Relaxed structures: Ba4CeMn3O12

In Ba4CeMn3O12, one O atom in 36 (6-fold site) was replaced by N, F or P. All runs used one cell of 60 atoms, in which the atoms and the lattice relaxed.

Ba4CeMn3O12 (R-3m), spin-polarized, not the ground state, relaxed in PBEsol:
{"group": "R-3m", "cell": {"a": 5.75, "c": 28.682}, "sites": [["Ba", "6c", 0, 0, 0.1317], ["Ba", "6c", 0, 0, 0.2792], ["Ce", "3a", 0, 0, 0], ["Mn", "3b", 0, 0, 0.5], ["Mn", "6c", 0, 0, 0.4128], ["O", "18h", 0.0208, 0.5104, 0.2878], ["O", "18h", 0.0385, 0.5193, 0.1249]]}

Ba4CeMn3O12 (started in R-3m), spin-polarized, not the ground state, relaxed in r2SCAN:
{"group": "C2/m", "cell": {"a": 10.06, "b": 5.808, "c": 10.163, "beta": 109.27}, "sites": [["Ba", "4i", 0.1316, 0, 0.3947], ["Ba", "4i", 0.2195, 0.5, 0.1584], ["Ce", "2a", 0, 0, 0], ["Mn", "2d", 0, 0.5, 0.5], ["Mn", "4i", 0.0873, 0.5, 0.7619], ["O", "4i", 0.104, 0.5, 0.3743], ["O", "4i", 0.2226, 0, 0.1353], ["O", "8j", 0.0437, 0.2663, 0.8648], ["O", "8j", 0.1149, 0.2811, 0.6256]]}

N substituting for O (6-fold site) in Ba4CeMn3O12 (R-3m), 1 in 36, spin-polarized, not the ground state, relaxed in PBEsol:
60
Lattice="-8.6313 -4.9851 -0.0012 8.6296 -4.9823 0.0017 2.8787 1.6612 9.5586" pbc="T T T"
O -0.002 -8.201 1.308
O -4.423 -5.866 1.291
O 1.347 -5.867 1.308
O 4.398 -5.857 1.315
O 7.096 -5.86 1.31
O -1.378 -5.848 1.32
O -2.886 -3.208 1.297
O 2.867 -3.217 1.306
O 1.514 -0.883 1.308
Ba -5.732 -3.338 1.503
Ba -0.006 -3.331 1.549
Ba 5.757 -3.312 1.542
Mn 0.008 -6.65 2.285
Mn 5.745 -6.641 2.279
Mn 2.868 -1.656 2.274
O -1.297 -7.376 3.598
O 4.475 -7.373 3.583
N 1.213 -7.345 3.604
O -5.764 -5.175 3.577
O -0.014 -5.157 3.599
O 5.749 -5.171 3.587
O -1.609 -2.391 3.582
O 1.599 -2.394 3.584
O 4.142 -2.393 3.577
Ba -2.85 -5.001 3.786
Ba 2.91 -4.933 3.778
Ba -0.027 -0.053 3.776
Mn 0.086 -6.696 4.736
Mn 5.744 -6.643 4.781
Mn 2.872 -1.654 4.776
Ba -0.007 -3.352 5.787
Ba -5.721 -3.343 5.812
Ba 5.775 -3.299 5.787
O -1.275 -5.909 6.015
O 1.274 -5.91 5.973
O 4.481 -5.908 5.98
O 7.024 -5.91 5.975
O -2.88 -3.129 5.976
O 2.879 -3.129 5.969
O 8.631 -3.132 5.974
O 1.605 -0.928 5.976
O 4.148 -0.924 5.971
Mn -0.015 -6.636 7.259
Mn -2.873 -1.661 7.28
Mn 2.881 -1.665 7.278
Ba -2.867 -4.99 8.017
Ba 2.879 -4.987 8.004
Ba 0.006 -0.001 8.005
O 1.357 -7.429 8.239
O -1.525 -2.441 8.249
O 4.232 -2.443 8.245
O 0.014 -5.094 8.261
O 5.761 -5.092 8.263
O -4.218 -2.44 8.259
O 1.539 -2.444 8.253
O 7.292 -2.447 8.264
O 2.881 -0.108 8.251
Ce 0.005 -3.324 9.557
Ce 5.757 -3.32 9.558
Ce 11.5 -3.321 9.555

N substituting for O (6-fold site) in Ba4CeMn3O12 (R-3m), 1 in 36, spin-polarized, not the ground state, relaxed in r2SCAN:
60
Lattice="-8.725 -5.0376 -0.0024 8.7248 -5.0372 0.0045 2.9122 1.6771 9.602" pbc="T T T"
Ce -2.909 -5.035 0.001
Ce 2.909 -5.036 0.004
O -0.014 -8.277 1.281
O -4.481 -5.927 1.286
O -1.417 -5.895 1.319
O 1.344 -5.927 1.28
O 4.449 -5.917 1.318
O 7.169 -5.925 1.3
O -2.922 -3.23 1.285
O 2.899 -3.247 1.3
O 1.53 -0.897 1.314
Ba -5.803 -3.367 1.464
Ba -0.006 -3.364 1.508
Ba 5.819 -3.349 1.504
Mn -0.001 -6.717 2.275
Mn 5.811 -6.711 2.288
Mn 2.901 -1.677 2.286
O -1.24 -7.481 3.596
N 1.274 -7.453 3.568
O -5.816 -5.253 3.592
O 0.044 -5.261 3.597
O 5.822 -5.246 3.602
O -4.175 -2.412 3.592
O -1.634 -2.417 3.589
O 1.638 -2.419 3.601
O 4.185 -2.413 3.591
Ba -2.925 -5.028 3.787
Ba 2.957 -4.99 3.8
Ba -0.017 -0.066 3.797
Mn -0.011 -6.711 4.811
Mn -2.908 -1.681 4.8
Mn 2.911 -1.678 4.802
Ba -5.809 -3.363 5.828
Ba 0.002 -3.375 5.829
Ba 5.832 -3.35 5.83
O 1.266 -5.978 6.011
O 4.55 -5.98 6.013
O 2.918 -3.151 6.007
O -2.91 -3.147 6.004
O 8.716 -3.147 6.012
O 1.64 -0.951 6.011
O -1.631 -0.948 6.004
O 4.182 -0.944 6.005
O -1.299 -5.967 6.053
Mn 0 -6.717 7.321
Mn -2.901 -1.682 7.313
Mn 2.916 -1.685 7.317
Ba -2.901 -5.041 8.084
Ba 2.914 -5.042 8.084
Ba 0.009 -0.004 8.082
O 1.374 -7.513 8.293
O 0.019 -5.16 8.322
O 5.833 -5.153 8.312
O -4.253 -2.466 8.31
O -1.539 -2.47 8.287
O 1.565 -2.472 8.304
O 4.282 -2.468 8.294
O 7.383 -2.474 8.327
O 2.916 -0.119 8.309
Ce 2.91 1.675 9.601

F substituting for O (6-fold site) in Ba4CeMn3O12 (R-3m), 1 in 36, spin-polarized, not the ground state, relaxed in PBEsol:
60
Lattice="-8.6364 -4.9849 0.0044 8.6374 -4.9866 -0.0055 2.8733 1.6627 9.528" pbc="T T T"
Ce -0.008 -9.958 0.013
Ce 2.872 -4.986 0
O 0.032 -8.202 1.343
O -4.394 -5.87 1.301
O -1.341 -5.873 1.313
O 1.367 -5.89 1.345
O 4.429 -5.877 1.268
O -2.87 -3.232 1.299
O 2.898 -3.224 1.305
O -1.514 -0.894 1.317
O 1.548 -0.892 1.271
Ba -5.722 -3.341 1.44
Ba 0.01 -3.31 1.523
Ba 5.751 -3.34 1.524
Mn -0.051 -6.614 2.272
Mn -2.878 -1.67 2.281
Mn 2.886 -1.659 2.275
F 1.419 -7.465 3.622
O -1.232 -7.413 3.565
O -5.76 -5.167 3.566
O 0.045 -5.195 3.567
O 5.756 -5.177 3.564
O -4.164 -2.402 3.563
O -1.603 -2.409 3.58
O 1.604 -2.396 3.563
O 4.161 -2.394 3.575
Ba -2.919 -4.962 3.752
Ba 2.919 -4.941 3.766
Ba -0.022 -0.057 3.777
Mn -0.052 -6.618 4.8
Mn -2.889 -1.667 4.764
Mn 2.876 -1.653 4.762
Ba -5.728 -3.344 5.835
Ba -0.004 -3.319 5.765
Ba 5.754 -3.327 5.771
O -1.301 -5.898 5.903
O 1.272 -5.905 5.948
O 4.47 -5.907 5.946
O 8.63 -3.138 5.945
O 1.594 -0.92 5.949
O -2.892 -3.138 5.966
O 2.876 -3.129 5.956
O -1.612 -0.928 5.964
O 4.149 -0.918 5.964
Mn -0.006 -6.65 7.234
Mn 5.74 -6.643 7.241
Mn 2.865 -1.651 7.25
Ba -2.894 -4.987 8.016
Ba 2.868 -4.98 7.962
Ba 8.622 -4.975 7.99
O 4.383 -7.417 8.22
O -0.027 -5.076 8.206
O 5.729 -5.086 8.224
O 1.507 -2.432 8.217
O 7.254 -2.428 8.2
O 2.856 -0.087 8.221
O 1.32 -7.407 8.258
O -1.566 -2.425 8.265
O 4.194 -2.429 8.259
Ce -0.011 -3.323 9.507

P substituting for O (6-fold site) in Ba4CeMn3O12 (R-3m), 1 in 36, spin-polarized, not the ground state, relaxed in PBEsol:
60
Lattice="-8.6774 -4.9933 -0.0068 8.6901 -5.0152 0.04 2.9185 1.6326 9.6084" pbc="T T T"
Ce 2.884 -4.985 0.037
Ce 8.654 -5.014 0.068
O -0.161 -8.107 1.143
Ba -5.673 -3.388 1.069
O -4.511 -5.85 1.25
O 1.185 -5.797 1.164
O -2.948 -3.144 1.217
O 2.816 -3.187 1.303
O 4.352 -5.855 1.437
O 7.089 -5.839 1.353
O 1.469 -0.816 1.405
O -1.538 -5.753 1.497
Ba -0.02 -3.331 1.587
Ba 5.77 -3.313 1.568
Mn -0.047 -6.637 2.249
Mn 5.744 -6.661 2.324
Mn 2.859 -1.627 2.304
P 1.58 -7.585 3.542
O -1.243 -7.428 3.629
O -5.76 -5.222 3.626
O 0.044 -5.216 3.647
O -4.128 -2.415 3.603
O -1.623 -2.407 3.568
O 1.616 -2.403 3.635
O 4.166 -2.403 3.579
O 5.79 -5.215 3.671
Ba -2.911 -5 3.801
Ba 3.01 -4.869 3.862
Ba -0.076 -0.165 3.856
Mn 0.028 -6.699 4.834
Mn -2.895 -1.693 4.794
Mn 2.906 -1.668 4.818
Ba 0.024 -3.422 5.842
Ba 5.85 -3.327 5.865
Ba -5.658 -3.42 6.025
O -2.867 -3.165 5.996
O 2.935 -3.168 6.003
O -1.588 -0.969 5.999
O 4.193 -0.953 6.012
O 4.561 -5.981 6.08
O -1.278 -5.936 6.141
O 1.271 -5.947 6.077
O 8.642 -3.17 6.066
O 1.656 -0.973 6.059
Mn -2.835 -1.711 7.297
Mn 2.959 -1.726 7.331
Mn 0.037 -6.718 7.352
Ba 0.042 -0.032 8.034
Ba -2.83 -5.062 8.103
Ba 2.946 -5.056 8.079
O 1.437 -7.571 8.245
O -1.461 -2.52 8.236
O 4.368 -2.509 8.209
O -4.161 -2.511 8.333
O 1.65 -2.54 8.334
O 0.106 -5.201 8.417
O 5.889 -5.197 8.38
O 7.401 -2.518 8.409
O 2.967 -0.182 8.356
Ce 0.062 -3.375 9.606

P substituting for O (6-fold site) in Ba4CeMn3O12 (R-3m), 1 in 36, spin-polarized, not the ground state, relaxed in r2SCAN:
60
Lattice="-8.7764 -5.0466 -0.0039 8.7934 -5.0761 0.0357 2.9477 1.6514 9.648" pbc="T T T"
Ce 2.918 -5.052 0.039
Ce 8.765 -5.068 0.067
Ba -5.735 -3.424 1.093
O -0.152 -8.205 1.155
O 1.206 -5.869 1.17
O -2.975 -3.179 1.213
O -4.559 -5.92 1.256
O 7.186 -5.919 1.328
O 2.867 -3.233 1.295
O 4.43 -5.927 1.413
O 1.497 -0.851 1.387
O -1.558 -5.814 1.466
Ba -0.014 -3.365 1.532
Ba 5.838 -3.359 1.525
Mn -0.063 -6.701 2.247
Mn 5.831 -6.741 2.321
Mn 2.901 -1.661 2.31
P 1.575 -7.658 3.558
O -1.224 -7.51 3.632
O -5.823 -5.309 3.639
O 0.069 -5.308 3.649
O -4.148 -2.431 3.606
O -1.643 -2.433 3.575
O 1.661 -2.439 3.644
O 4.213 -2.429 3.593
O 5.878 -5.296 3.668
Ba -2.974 -5.04 3.799
Ba 3.07 -4.934 3.873
Ba -0.057 -0.183 3.872
Mn -2.912 -1.711 4.808
Mn 2.949 -1.703 4.839
Mn -0.035 -6.738 4.884
Ba 0.024 -3.447 5.875
Ba 5.911 -3.376 5.902
O -2.9 -3.18 6.02
O 2.971 -3.195 6.043
O -1.618 -0.984 6.03
O 4.226 -0.977 6.045
O 4.631 -6.055 6.09
O 1.248 -6.01 6.107
Ba -5.725 -3.458 6.052
O 8.723 -3.18 6.095
O 1.687 -0.998 6.082
O -1.31 -5.996 6.187
Mn -2.874 -1.724 7.325
Mn 0.03 -6.791 7.4
Mn 2.984 -1.742 7.367
Ba 2.974 -5.111 8.134
Ba 0.039 -0.026 8.111
Ba -2.876 -5.115 8.176
O 1.443 -7.646 8.299
O -1.494 -2.537 8.281
O 4.398 -2.526 8.279
O 5.945 -5.251 8.406
O 1.659 -2.559 8.376
O -4.219 -2.527 8.367
O 2.988 -0.179 8.395
O 0.097 -5.26 8.466
O 7.481 -2.546 8.457
Ce 0.051 -3.408 9.642
